Relaxed structures: NaNdSe2

In NaNdSe2, every Na atom was replaced by Li or K. Each began in the structure of NaNdSe2, and the atoms and the lattice relaxed within its symmetry.

NaNdSe2 (R-3m), spin-polarized, relaxed in PBEsol (our DFT code):
{"group": "R-3m", "cell": {"a": 4.224, "c": 20.422}, "sites": [["Na", "3a", 0, 0, 0], ["Nd", "3b", 0, 0, 0.5], ["Se", "6c", 0, 0, 0.2445]]}

NaNdSe2 (R-3m), spin-polarized, relaxed in MS1 (VASP):
{"group": "R-3m", "cell": {"a": 4.284, "c": 20.696}, "sites": [["Na", "3a", 0, 0, 0], ["Nd", "3b", 0, 0, 0.5], ["Se", "6c", 0, 0, 0.2447]]}

NaNdSe2 (R-3m), spin-polarized, relaxed in r2SCAN (our DFT code):
{"group": "R-3m", "cell": {"a": 4.271, "c": 20.71}, "sites": [["Na", "3a", 0, 0, 0], ["Nd", "3b", 0, 0, 0.5], ["Se", "6c", 0, 0, 0.2451]]}

LiNdSe2 (R-3m), spin-polarized, relaxed in MS1 (VASP):
{"group": "R-3m", "cell": {"a": 4.202, "c": 19.366}, "sites": [["Li", "3a", 0, 0, 0], ["Nd", "3b", 0, 0, 0.5], ["Se", "6c", 0, 0, 0.2521]]}

LiNdSe2 (R-3m), spin-polarized, relaxed in r2SCAN (our DFT code):
{"group": "R-3m", "cell": {"a": 4.209, "c": 19.36}, "sites": [["Li", "3a", 0, 0, 0], ["Nd", "3b", 0, 0, 0.5], ["Se", "6c", 0, 0, 0.2519]]}

KNdSe2 (R-3m), spin-polarized, not the ground state, relaxed in PBEsol (our DFT code):
{"group": "R-3m", "cell": {"a": 4.283, "c": 22.51}, "sites": [["K", "3a", 0, 0, 0], ["Nd", "3b", 0, 0, 0.5], ["Se", "6c", 0, 0, 0.2361]]}

KNdSe2 (R-3m), spin-polarized, not the ground state, relaxed in MS1 (VASP):
{"group": "R-3m", "cell": {"a": 4.361, "c": 22.913}, "sites": [["K", "3a", 0, 0, 0], ["Nd", "3b", 0, 0, 0.5], ["Se", "6c", 0, 0, 0.2358]]}

KNdSe2 (R-3m), spin-polarized, not the ground state, relaxed in r2SCAN (our DFT code):
{"group": "R-3m", "cell": {"a": 4.348, "c": 22.717}, "sites": [["K", "3a", 0, 0, 0], ["Nd", "3b", 0, 0, 0.5], ["Se", "6c", 0, 0, 0.2364]]}
